Relaxed structures: MgIn

The outermost plane of In on both faces of a (110) film of MgIn was replaced by Al, Ag or Cd. The film has 8 atoms in its cell. They relaxed, at the in-plane lattice that an earlier step gave it.

A (110) film of MgIn, about 9 Å thick ({100} on the underlying cubic axes), relaxed in PBEsol (VASP):
8
Lattice="4.3695 0 0 0 4.5306 0 0 0 19.8439" pbc="T T F"
In 2.185 0 6.422
Mg 0 2.265 6.469
In 2.185 2.265 8.742
Mg 0 0 8.779
In 2.185 0 11.102
Mg 0 2.265 11.065
Mg 0 0 13.375
In 2.185 2.265 13.422

A (110) film of MgIn, about 9 Å thick ({100} on the underlying cubic axes), with Al for the outermost In, relaxed in PBEsol (VASP):
8
Lattice="4.3695 0 0 0 4.5306 0 0 0 19.9988" pbc="T T F"
Mg 0 2.265 6.567
Al 2.185 0 6.796
In 2.185 2.265 8.776
Mg 0 0 8.868
Mg 0 2.265 11.131
In 2.185 0 11.223
Al 2.185 2.265 13.202
Mg 0 0 13.432

A (110) film of MgIn, about 9 Å thick ({100} on the underlying cubic axes), with Ag for the outermost In, relaxed in PBEsol (VASP):
8
Lattice="4.3695 0 0 0 4.5306 0 0 0 19.9988" pbc="T T F"
Mg 0 2.265 6.699
Ag 2.185 0 7.048
In 2.185 2.265 8.849
Mg 0 0 8.882
In 2.185 0 11.15
Mg 0 2.265 11.117
Ag 2.185 2.265 12.951
Mg 0 0 13.3

A (110) film of MgIn, about 9 Å thick ({100} on the underlying cubic axes), with Cd for the outermost In, relaxed in PBEsol (VASP):
8
Lattice="4.3695 0 0 0 4.5306 0 0 0 19.9988" pbc="T T F"
Mg 0 2.265 6.548
Cd 2.185 0 6.638
Mg 0 0 8.85
In 2.185 2.265 8.852
In 2.185 0 11.146
Mg 0 2.265 11.149
Cd 2.185 2.265 13.361
Mg 0 0 13.451
